Relaxed structures: LaSO

The amount of N in LaSO was varied, by putting it in place of one S atom in cells of 36, 24 and 12 atoms. In each cell the atoms and the lattice relaxed.

LaSO (Cmce), relaxed in SCAN (VASP):
{"group": "Cmce", "cell": {"a": 13.243, "b": 5.932, "c": 5.928}, "sites": [["La", "8d", 0.1614, 0, 0.5], ["O", "8e", 0.25, 0.2444, 0.25], ["S", "8f", 0, 0.1246, 0.875]]}

N substituting for S in LaSO (Cmce), 8.33% N, spin-polarized, relaxed in PBEsol (Quantum ESPRESSO):
36
Lattice="0 -5.82 -5.815 -6.5826 2.9317 -5.8367 6.5826 2.9317 -5.8367" pbc="T T T"
La -2.093 0.052 -14.592
La 2.093 0.052 -14.592
S 0 2.227 -13.83
O -3.292 -1.425 -13.135
O 3.292 -1.425 -13.135
S 0 5.103 -12.387
S 0 -0.766 -12.347
La -2.129 -2.872 -11.659
La 2.129 -2.872 -11.659
La -2.126 2.945 -11.654
La 2.126 2.945 -11.654
S 0 0.717 -10.855
O -3.336 -1.385 -10.238
O 3.336 -1.385 -10.238
O -3.357 1.533 -10.225
O 3.357 1.533 -10.225
S 0 3.692 -9.515
S 0 -2.567 -9.079
La -2.17 0.056 -8.777
La 2.17 0.056 -8.777
S 0 2.208 -8.022
N 0 -3.774 -7.907
O -3.295 -1.45 -7.308
O 3.295 -1.45 -7.308
O -3.322 1.485 -7.299
O 3.322 1.485 -7.299
S 0 -0.688 -6.655
La -2.044 -2.907 -5.906
La 2.044 -2.907 -5.906
S 0 -5.076 -5.076
S 0 0.798 -5.135
O -3.283 1.514 -4.379
O 3.283 1.514 -4.379
S 0 -2.162 -3.659
La -2.038 0.08 -2.899
La 2.038 0.08 -2.899

N substituting for S in LaSO (Cmce), 12.5% N, spin-polarized, relaxed in PBEsol (Quantum ESPRESSO):
24
Lattice="6.5204 -2.8217 0.1021 0.1679 5.8153 5.8162 0.0041 -5.8385 5.8396" pbc="T T T"
O 3.244 -1.341 1.521
S 6.517 -4.916 2.231
La 4.513 -2.753 2.974
La 2.017 0.148 2.995
S 0.029 -3.548 3.651
N 6.393 -0.965 3.728
O 3.326 -4.296 4.416
O 3.262 -1.366 4.41
O 3.328 1.515 4.393
S 6.53 -3.653 5.354
La 4.61 0.019 5.761
La 4.443 -5.777 5.906
La 2.146 -2.84 5.883
La 2.266 2.988 5.895
S 0.072 -5.114 6.409
S 0.192 0.721 6.649
O 3.411 -1.367 7.302
O 3.49 1.57 7.302
O 3.318 -4.278 7.354
S 6.557 -5.557 8.478
La 4.563 -2.872 8.768
La 2.333 0.116 8.773
O 3.441 -1.416 10.246
S 6.662 -3.634 10.823

N substituting for S in LaSO (Cmce), 25% N, spin-polarized, relaxed in PBEsol (Quantum ESPRESSO):
12
Lattice="0 0.0325 -5.7882 0 -5.7888 0.0325 -6.464 2.8944 -0.0163" pbc="T T T"
S 0 -5.027 -5.029
O -3.268 -4.238 -4.368
O -3.196 -1.344 -4.385
S 0 -2.517 -3.259
La -4.437 -2.772 -2.908
La -2.027 0.122 -2.925
N 0 -3.688 -2.068
O -3.247 -4.291 -1.475
O -3.217 -1.397 -1.491
S 0 -0.75 -0.751
La -2.028 -2.887 -0.051
La -4.436 0.008 -0.067
